Relaxed structures: Nb14FePt

One point defect at a time was put into Nb14FePt: Nb vacancy (site 2 of 5); Nb vacancy (site 3 of 5). The perfect cell has 32 atoms. Its lattice was held, and the atoms relaxed.

Nb14FePt (P4/mmm), relaxed in r2SCAN:
{"group": "P4/mmm", "cell": {"a": 6.496, "c": 6.527}, "sites": [["Fe", "1b", 0, 0, 0.5], ["Nb", "1a", 0, 0, 0], ["Nb", "1c", 0.5, 0.5, 0], ["Nb", "2e", 0, 0.5, 0.5], ["Nb", "2f", 0, 0.5, 0], ["Nb", "8r", 0.2455, 0.2455, 0.2541], ["Pt", "1d", 0.5, 0.5, 0.5]]}

Nb14FePt (P4/mmm), relaxed in PBEsol:
{"group": "P4/mmm", "cell": {"a": 6.446, "c": 6.462}, "sites": [["Fe", "1b", 0, 0, 0.5], ["Nb", "1a", 0, 0, 0], ["Nb", "1c", 0.5, 0.5, 0], ["Nb", "2e", 0, 0.5, 0.5], ["Nb", "2f", 0, 0.5, 0], ["Nb", "8r", 0.2455, 0.2455, 0.2535], ["Pt", "1d", 0.5, 0.5, 0.5]]}

Nb14FePt (P4/mmm), relaxed in r2SCAN+rVV10:
{"group": "P4/mmm", "cell": {"a": 6.478, "c": 6.508}, "sites": [["Fe", "1b", 0, 0, 0.5], ["Nb", "1a", 0, 0, 0], ["Nb", "1c", 0.5, 0.5, 0], ["Nb", "2e", 0, 0.5, 0.5], ["Nb", "2f", 0, 0.5, 0], ["Nb", "8r", 0.2455, 0.2455, 0.2542], ["Pt", "1d", 0.5, 0.5, 0.5]]}

A neutral Nb vacancy (site 2 of 5) in Nb14FePt (P4/mmm), 32-atom cell, spin-polarized, relaxed in r2SCAN:
{"group": "I4/mmm", "cell": {"a": 9.187, "c": 13.055}, "sites": [["Fe", "4d", 0, 0.5, 0.25], ["Nb", "2b", 0, 0, 0.5], ["Nb", "4c", 0, 0.5, 0], ["Nb", "8f", 0.25, 0.25, 0.25], ["Nb", "8h", 0.248, 0.248, 0.5], ["Nb", "16n", 0, 0.2429, 0.124], ["Nb", "16n", 0, 0.258, 0.3732], ["Pt", "4e", 0, 0, 0.2548]]}

A neutral Nb vacancy (site 2 of 5) in Nb14FePt (P4/mmm), 32-atom cell, spin-polarized, relaxed in PBEsol:
{"group": "I4/mmm", "cell": {"a": 9.116, "c": 12.924}, "sites": [["Fe", "4d", 0, 0.5, 0.25], ["Nb", "2b", 0, 0, 0.5], ["Nb", "4c", 0, 0.5, 0], ["Nb", "8f", 0.25, 0.25, 0.25], ["Nb", "8h", 0.2484, 0.2484, 0.5], ["Nb", "16n", 0, 0.2452, 0.1248], ["Nb", "16n", 0, 0.2594, 0.3727], ["Pt", "4e", 0, 0, 0.2539]]}

A neutral Nb vacancy (site 2 of 5) in Nb14FePt (P4/mmm), 32-atom cell, spin-polarized, relaxed in r2SCAN+rVV10:
{"group": "I4/mmm", "cell": {"a": 9.162, "c": 13.016}, "sites": [["Fe", "4d", 0, 0.5, 0.25], ["Nb", "2b", 0, 0, 0.5], ["Nb", "4c", 0, 0.5, 0], ["Nb", "8f", 0.25, 0.25, 0.25], ["Nb", "8h", 0.248, 0.248, 0.5], ["Nb", "16n", 0, 0.2427, 0.1239], ["Nb", "16n", 0, 0.2582, 0.3731], ["Pt", "4e", 0, 0, 0.2549]]}

A neutral Nb vacancy (site 3 of 5) in Nb14FePt (P4/mmm), 32-atom cell, relaxed in r2SCAN:
{"group": "Fmmm", "cell": {"a": 12.992, "b": 12.992, "c": 13.055}, "sites": [["Fe", "8g", 0.25, 0, 0], ["Nb", "4b", 0, 0, 0.5], ["Nb", "8c", 0, 0.25, 0.25], ["Nb", "8d", 0.25, 0, 0.25], ["Nb", "8e", 0.25, 0.25, 0], ["Nb", "8f", 0.25, 0.25, 0.25], ["Nb", "8i", 0, 0, 0.2525], ["Nb", "32p", 0.1243, 0.1185, 0.1179], ["Nb", "32p", 0.1284, 0.1242, 0.3745], ["Pt", "8h", 0, 0.2476, 0.5]]}

A neutral Nb vacancy (site 3 of 5) in Nb14FePt (P4/mmm), 32-atom cell, relaxed in PBEsol:
{"group": "Fmmm", "cell": {"a": 12.892, "b": 12.892, "c": 12.924}, "sites": [["Fe", "8g", 0.249, 0, 0.5], ["Nb", "4b", 0, 0, 0.5], ["Nb", "8c", 0, 0.25, 0.25], ["Nb", "8d", 0.25, 0, 0.25], ["Nb", "8e", 0.25, 0.25, 0], ["Nb", "8f", 0.25, 0.25, 0.25], ["Nb", "8i", 0, 0, 0.2517], ["Nb", "32p", 0.1242, 0.1187, 0.118], ["Nb", "32p", 0.1284, 0.124, 0.3741], ["Pt", "8h", 0, 0.2468, 0.5]]}

A neutral Nb vacancy (site 3 of 5) in Nb14FePt (P4/mmm), 32-atom cell, relaxed in r2SCAN+rVV10:
{"group": "Fmmm", "cell": {"a": 12.957, "b": 12.957, "c": 13.016}, "sites": [["Fe", "8g", 0.2498, 0, 0.5], ["Nb", "4b", 0, 0, 0.5], ["Nb", "8c", 0, 0.25, 0.25], ["Nb", "8d", 0.25, 0, 0.25], ["Nb", "8e", 0.25, 0.25, 0], ["Nb", "8f", 0.25, 0.25, 0.25], ["Nb", "8i", 0, 0, 0.2525], ["Nb", "32p", 0.1242, 0.1184, 0.1177], ["Nb", "32p", 0.1284, 0.1242, 0.3745], ["Pt", "8h", 0, 0.2474, 0.5]]}
